ZnGaSiN3 (Cc)

The starting structure is that of InAl2N3 (Cmc2_1), with Al replaced by equal parts of Zn and Si and In replaced by Ga in one ordered arrangement.

Method
VASP relaxed the cell in r2SCAN, with PBE PAW potentials (N, Si, Zn, Ga_d), a 520 eV cutoff, Gaussian smearing of 0.02 eV. That geometry also served for the hybrid HSE06 (VASP). A copy was also relaxed with PBEsol (VASP).

Computing times, on virtual CPUs of a shared Intel Xeon server
Method | k-points | One run
r2SCAN (VASP) | 5×5×5 | not given
PBEsol (VASP) | 5×5×5 | not given
MS2 (GPAW) | 5×5×5 | 29 min on 6 CPUs
SCAN+rVV10 (VASP) | 5×5×5 | not given
DD-r2SCANH (VASP) | 3×3×3 | not given
HSE06 (VASP) | 3×3×3 | not given
HSE06+BSE (VASP) | 5×5×5 | not given
One run is the wall time to compute the 12-atom cell from scratch, at fixed geometry with those k-points, plus any analysis of its bands, orbitals and charges, which differs between methods. One run of DD-r2SCANH (VASP) leaves out the run for its permittivity. The time of a method with +BSE in its name includes its semilocal bands and screening, but not the run whose gap it borrows.

Optical values are for the mean permittivity over polarisations, from direct transitions, broadened by 0.1 eV or more, and lack excitons, local fields and phonons. They have a k-mesh of their own (8×8×8), which can leave them a few per cent off. For HSE06 they come from the transitions of r2SCAN, all moved by the difference between the direct gaps, which can jump by a few tenths of an eV where that gap changes its k-point or its bands. The onset of absorption is not the band gap. In tests on known crystals, it was typically 23% too low in PBEsol and 8% too low in r2SCAN, but 9% too high with the hybrid HSE06. In tests on transparent crystals, the index at 589 nm was typically 11% too high in PBEsol and 6% too high in r2SCAN, and 3 or 4% off with the hybrid HSE06.

Structure
{"space_group": "Cc (No. 9)", "abc_angstrom": [9.377, 5.426, 5.038], "angles": [90, 90.03, 90], "sites": [["N", "4a", 0.3422, 0.6333, 0.3396], ["N", "4a", 0.178, 0.1951, 0.3937], ["N", "4a", 0.4803, 0.1725, 0.3791], ["Si", "4a", 0.3328, 0.3383, 0.488], ["Zn", "4a", 0.1681, 0.1641, 0.9931], ["Ga", "4a", 0.4985, 0.1669, 0.9946]]}

Properties
Property | Method and value
Band gap (eV) | r2SCAN gives 3.30, HSE06 gives 4.26, PBEsol gives 2.81
Formation energy (eV/atom) | r2SCAN gives −0.881, PBEsol gives −0.815
Volume per atom (Å³) | r2SCAN gives 10.68, PBEsol gives 10.65
Onset of strong absorption (10 per μm), in eV | r2SCAN gives 4.94, HSE06 gives 5.61, PBEsol gives 4.48
Reflectance at 589 nm (%) | r2SCAN gives 15.0, HSE06 gives 13.4, PBEsol gives 17.4
Refractive index at 589 nm | r2SCAN gives 2.26, HSE06 gives 2.15, PBEsol gives 2.43

In r2SCAN the gap is indirect; the valence edge is mainly N p. Excitons were added by the Bethe-Salpeter equation (HSE06+BSE, in VASP), on r2SCAN bands moved rigidly to the gap of HSE06. The equation's k-mesh and limited bands can put its refractive index 5% off, or 10% near the absorption edge. HSE06's gap is often 1 to 3 eV too narrow in a wide-gap crystal, and about 1 eV in a thin film, which puts the excitons too low by as much, and an index up to 15% too high. In HSE06+BSE, the mean refractive index at 589 nm is 2.30.

Stability
At 0 K, the machine-learned potential MACE-MPA-0 finds no imaginary vibration at the zone centre.